Monoclinic Ga6PSb5 from first principles

Ga6PSb5 was derived from Ga6AsSb5 (Cm; itself made from GaSb by substitution) by replacing As by P.

Our DFT code relaxed the cell in r2SCAN, with our DFT code's soft PAW datasets, plane waves to 500 eV, Gaussian smearing of 0.1 eV. A copy was also relaxed with PBEsol (our DFT code) and the machine-learned potential PET-OMAD-S.

Computing times, on virtual CPUs of a shared Intel Xeon (Granite Rapids) server
Method | k-points | One run
r2SCAN (our DFT code) | 8×8×4 | 3.9 min on 6 CPUs
r2SCAN (VASP) | 8×8×4 | not given
PBEsol (our DFT code) | 8×8×4 | 3.7 min on 4 CPUs
PET-OMAD-S | n/a | under 1 s on 1 CPU
One run is the wall time to compute the 12-atom cell from scratch, at fixed geometry with those k-points, plus any analysis of its bands, orbitals and charges, which differs between methods.

The formation energy's elemental references include orthorhombic P.

data_Ga6PSb5
_symmetry_space_group_name_H-M 'Cm'
_symmetry_Int_Tables_number 8
_cell_length_a 15.817
_cell_length_b 4.244
_cell_length_c 10.141
_cell_angle_alpha 90
_cell_angle_beta 105.96
_cell_angle_gamma 90
loop_
_atom_site_label
_atom_site_fract_x
_atom_site_fract_y
_atom_site_fract_z
Ga1 0.2776 0 0.0516
Ga2 0.8852 0 0.7568
Ga3 0.6115 0 0.7225
Ga4 0.2344 0 0.4526
Ga5 0.9364 0 0.4011
Ga6 0.5529 0 0.1163
P1 0.82 0 0.5142
Sb1 0.1551 0 0.1836
Sb2 0.7665 0 0.8972
Sb3 0.484 0 0.843
Sb4 0.0996 0 0.5673
Sb5 0.4269 0 0.2436

Property | Method and value
Formation energy (eV/atom) | r2SCAN gives −0.234, PBEsol gives −0.127, PET-OMAD-S gives −0.139
Volume per atom (Å³) | r2SCAN gives 27.27, PBEsol gives 26.97, PET-OMAD-S gives 26.92
Bulk modulus (GPa) | PET-OMAD-S gives 52

It has no band gap in r2SCAN.

At 0 K, PET-OMAD-S finds no imaginary vibration in a supercell of 24 atoms.